Relaxed structures: SnGe4SeTe4

Biaxial strain was applied to SnGe4SeTe4 in the (0001) plane. Positive strain is tensile. Indices refer to the conventional cell of the ordered crystal (R3m). The atoms and the rest of the lattice relaxed, so that the only stress is the imposed one.

SnGe4SeTe4 (R3m), relaxed in rVV10:
{"group": "R3m", "cell": {"a": 4.277, "c": 55.537}, "sites": [["Ge", "3a", 0, 0, 0.0027], ["Ge", "3a", 0, 0, 0.2032], ["Ge", "3a", 0, 0, 0.603], ["Ge", "3a", 0, 0, 0.8032], ["Se", "3a", 0, 0, 0.0996], ["Sn", "3a", 0, 0, 0.4066], ["Te", "3a", 0, 0, 0.2963], ["Te", "3a", 0, 0, 0.4966], ["Te", "3a", 0, 0, 0.6961], ["Te", "3a", 0, 0, 0.8965]]}

SnGe4SeTe4 (R3m), -2.4% biaxial strain in the (0001) plane, relaxed in rVV10:
{"group": "Cm", "cell": {"a": 7.229, "b": 4.176, "c": 19.217, "beta": 97.22}, "sites": [["Ge", "2a", 0.0026, 0, 0.008], ["Ge", "2a", 0.103, 0.5, 0.809], ["Ge", "2a", 0.2033, 0, 0.6099], ["Ge", "2a", 0.3034, 0.5, 0.4102], ["Se", "2a", 0.0996, 0, 0.299], ["Sn", "2a", 0.4067, 0, 0.2201], ["Te", "2a", 0.1957, 0.5, 0.0871], ["Te", "2a", 0.2961, 0, 0.8882], ["Te", "2a", 0.3964, 0.5, 0.6892], ["Te", "2a", 0.4966, 0, 0.4898]]}

SnGe4SeTe4 (R3m), -1.2% biaxial strain in the (0001) plane, relaxed in rVV10:
{"group": "Cm", "cell": {"a": 7.318, "b": 4.227, "c": 18.934, "beta": 97.42}, "sites": [["Ge", "2a", 0.0027, 0, 0.008], ["Ge", "2a", 0.103, 0.5, 0.8089], ["Ge", "2a", 0.2032, 0, 0.6097], ["Ge", "2a", 0.3033, 0.5, 0.4098], ["Se", "2a", 0.0996, 0, 0.2988], ["Sn", "2a", 0.4066, 0, 0.2198], ["Te", "2a", 0.1959, 0.5, 0.0876], ["Te", "2a", 0.2962, 0, 0.8886], ["Te", "2a", 0.3965, 0.5, 0.6894], ["Te", "2a", 0.4966, 0, 0.4898]]}

SnGe4SeTe4 (R3m), +1.2% biaxial strain in the (0001) plane, relaxed in rVV10:
{"group": "Cm", "cell": {"a": 7.496, "b": 4.33, "c": 18.438, "beta": 97.82}, "sites": [["Ge", "2a", 0.1972, 0, 0.591], ["Ge", "2a", 0.297, 0.5, 0.3908], ["Ge", "2a", 0.3972, 0, 0.1912], ["Ge", "2a", 0.4973, 0.5, 0.9917], ["Se", "2a", 0.4004, 0.5, 0.7014], ["Sn", "2a", 0.0936, 0.5, 0.7804], ["Te", "2a", 0.0034, 0.5, 0.5104], ["Te", "2a", 0.1033, 0, 0.3104], ["Te", "2a", 0.2035, 0.5, 0.1109], ["Te", "2a", 0.3036, 0, 0.9114]]}

SnGe4SeTe4 (R3m), +2.4% biaxial strain in the (0001) plane, relaxed in rVV10:
{"group": "Cm", "cell": {"a": 7.585, "b": 4.381, "c": 18.216, "beta": 98.01}, "sites": [["Ge", "2a", 0.1971, 0, 0.5913], ["Ge", "2a", 0.2971, 0.5, 0.3909], ["Ge", "2a", 0.3972, 0, 0.1912], ["Ge", "2a", 0.4973, 0.5, 0.9917], ["Se", "2a", 0.4004, 0.5, 0.7015], ["Sn", "2a", 0.0935, 0.5, 0.7803], ["Te", "2a", 0.0034, 0.5, 0.5105], ["Te", "2a", 0.1033, 0, 0.3103], ["Te", "2a", 0.2035, 0.5, 0.1107], ["Te", "2a", 0.3036, 0, 0.9112]]}

SnGe4SeTe4 (R3m), +2.4% biaxial strain in the (0001) plane, other dimensions held, relaxed in rVV10:
{"group": "Cm", "cell": {"a": 7.585, "b": 4.381, "c": 18.687, "beta": 97.78}, "sites": [["Ge", "2a", 0.1968, 0, 0.5899], ["Ge", "2a", 0.2966, 0.5, 0.3897], ["Ge", "2a", 0.3968, 0, 0.1901], ["Ge", "2a", 0.4971, 0.5, 0.9906], ["Se", "2a", 0.4007, 0.5, 0.7028], ["Sn", "2a", 0.0932, 0.5, 0.7794], ["Te", "2a", 0.0037, 0.5, 0.5114], ["Te", "2a", 0.1036, 0, 0.3114], ["Te", "2a", 0.2038, 0.5, 0.1118], ["Te", "2a", 0.3041, 0, 0.9125]]}
